Relaxed structures: MgZnGe2O6

In MgZnGe2O6, one Zn atom in 4 was replaced by Li, Ga or Au. All runs used one cell of 40 atoms, in which the atoms and the lattice relaxed.

Au substituting for Zn in MgZnGe2O6 (R3), 1 in 4, spin-polarized, relaxed in PBEsol (VASP):
{"group": "R3", "cell": {"a": 9.992, "c": 13.993}, "sites": [["Au", "3a", 0, 0, 0.3661], ["Ge", "3a", 0, 0, 0.1519], ["Ge", "3a", 0, 0, 0.8457], ["Ge", "9b", 0.1657, 0.8321, 0.1791], ["Ge", "9b", 0.1676, 0.336, 0.4917], ["Mg", "3a", 0, 0, 0.641], ["Mg", "9b", 0.0017, 0.5005, 0.6415], ["O", "9b", 0.0065, 0.1597, 0.2355], ["O", "9b", 0.0078, 0.6856, 0.5775], ["O", "9b", 0.008, 0.1853, 0.5739], ["O", "9b", 0.0229, 0.8491, 0.0863], ["O", "9b", 0.0246, 0.351, 0.0874], ["O", "9b", 0.137, 0.6746, 0.0895], ["O", "9b", 0.1566, 0.1422, 0.756], ["O", "9b", 0.1744, 0.0195, 0.9088], ["Zn", "9b", 0.0009, 0.5005, 0.3713]]}
